Relaxed structures: Ba4PtP

In Ba4PtP, every Pt atom was replaced by Ni or Ag. Each began in the structure of Ba4PtP, and the atoms and the lattice relaxed within its symmetry.

Ba4PtP (P2/m), relaxed in PBEsol (VASP):
{"group": "P2/m", "cell": {"a": 7.635, "b": 4.527, "c": 7.904, "beta": 90.18}, "sites": [["Ba", "2m", 0.2167, 0, 0.6756], ["Ba", "2n", 0.2188, 0.5, 0.1712], ["P", "1f", 0, 0.5, 0.5], ["Pt", "1a", 0, 0, 0]]}

Ba4PtP (P2/m), relaxed in SG4 (VASP):
{"group": "P2/m", "cell": {"a": 7.69, "b": 4.522, "c": 7.897, "beta": 90.1}, "sites": [["Ba", "2m", 0.2156, 0, 0.6748], ["Ba", "2n", 0.2182, 0.5, 0.1715], ["P", "1f", 0, 0.5, 0.5], ["Pt", "1a", 0, 0, 0]]}

Ba4PtP (P2/m), relaxed in LDA (SIESTA):
{"group": "P2/m", "cell": {"a": 7.283, "b": 4.425, "c": 7.798, "beta": 91.23}, "sites": [["Ba", "2m", 0.2298, 0, 0.3297], ["Ba", "2n", 0.2301, 0.5, 0.8339], ["P", "1f", 0, 0.5, 0.5], ["Pt", "1a", 0, 0, 0]]}

Ba4NiP (P2/m), relaxed in PBEsol (VASP):
{"group": "P2/m", "cell": {"a": 7.573, "b": 4.47, "c": 7.836, "beta": 90.34}, "sites": [["Ba", "2m", 0.2174, 0, 0.3216], ["Ba", "2n", 0.2201, 0.5, 0.8313], ["Ni", "1a", 0, 0, 0], ["P", "1f", 0, 0.5, 0.5]]}

Ba4NiP (P2/m), relaxed in SG4 (VASP):
{"group": "P2/m", "cell": {"a": 7.646, "b": 4.468, "c": 7.84, "beta": 90.34}, "sites": [["Ba", "2m", 0.2163, 0, 0.3229], ["Ba", "2n", 0.2192, 0.5, 0.83], ["Ni", "1a", 0, 0, 0], ["P", "1f", 0, 0.5, 0.5]]}

Ba4NiP (P2/m), relaxed in LDA (SIESTA):
{"group": "P2/m", "cell": {"a": 7.134, "b": 4.312, "c": 7.712, "beta": 92.31}, "sites": [["Ba", "2m", 0.2316, 0, 0.3239], ["Ba", "2n", 0.2287, 0.5, 0.8417], ["Ni", "1a", 0, 0, 0], ["P", "1f", 0, 0.5, 0.5]]}

Ba4AgP (P2/m), relaxed in PBEsol (VASP):
{"group": "P2/m", "cell": {"a": 7.71, "b": 4.585, "c": 8.121, "beta": 90.45}, "sites": [["Ag", "1a", 0, 0, 0], ["Ba", "2m", 0.2254, 0, 0.3433], ["Ba", "2n", 0.2348, 0.5, 0.8114], ["P", "1f", 0, 0.5, 0.5]]}

Ba4AgP (P2/m), relaxed in SG4 (VASP):
{"group": "P2/m", "cell": {"a": 7.763, "b": 4.578, "c": 8.147, "beta": 91.08}, "sites": [["Ag", "1a", 0, 0, 0], ["Ba", "2m", 0.2236, 0, 0.3453], ["Ba", "2n", 0.2356, 0.5, 0.8117], ["P", "1f", 0, 0.5, 0.5]]}

Ba4AgP (P2/m), relaxed in LDA (SIESTA):
{"group": "P2/m", "cell": {"a": 7.433, "b": 4.439, "c": 7.899, "beta": 91.59}, "sites": [["Ag", "1a", 0, 0, 0], ["Ba", "2m", 0.2369, 0, 0.3452], ["Ba", "2n", 0.2441, 0.5, 0.8208], ["P", "1f", 0, 0.5, 0.5]]}

Ba4NiP (P2/m), held on the lattice of Ba4PtP, relaxed in r2SCAN (VASP):
{"group": "P2/m", "cell": {"a": 7.871, "b": 4.62, "c": 8.024, "beta": 90.3}, "sites": [["Ba", "2m", 0.2093, 0, 0.678], ["Ba", "2n", 0.2163, 0.5, 0.1722], ["Ni", "1a", 0, 0, 0], ["P", "1f", 0, 0.5, 0.5]]}

Ba4NiP (P2/m), held on the lattice of Ba4PtP, relaxed in PBEsol (VASP):
{"group": "P2/m", "cell": {"a": 7.636, "b": 4.527, "c": 7.904, "beta": 90.18}, "sites": [["Ba", "2m", 0.2133, 0, 0.6799], ["Ba", "2n", 0.2172, 0.5, 0.1704], ["Ni", "1a", 0, 0, 0], ["P", "1f", 0, 0.5, 0.5]]}

Ba4NiP (P2/m), held on the lattice of Ba4PtP, relaxed in SG4 (VASP):
{"group": "P2/m", "cell": {"a": 7.691, "b": 4.522, "c": 7.897, "beta": 90.08}, "sites": [["Ba", "2m", 0.2128, 0, 0.6783], ["Ba", "2n", 0.2171, 0.5, 0.1713], ["Ni", "1a", 0, 0, 0], ["P", "1f", 0, 0.5, 0.5]]}

Ba4NiP (P2/m), held on the lattice of Ba4PtP, relaxed in LDA (SIESTA):
{"group": "P2/m", "cell": {"a": 7.275, "b": 4.438, "c": 7.781, "beta": 90.24}, "sites": [["Ba", "2m", 0.2237, 0, 0.3171], ["Ba", "2n", 0.2233, 0.5, 0.8355], ["Ni", "1a", 0, 0, 0], ["P", "1f", 0, 0.5, 0.5]]}
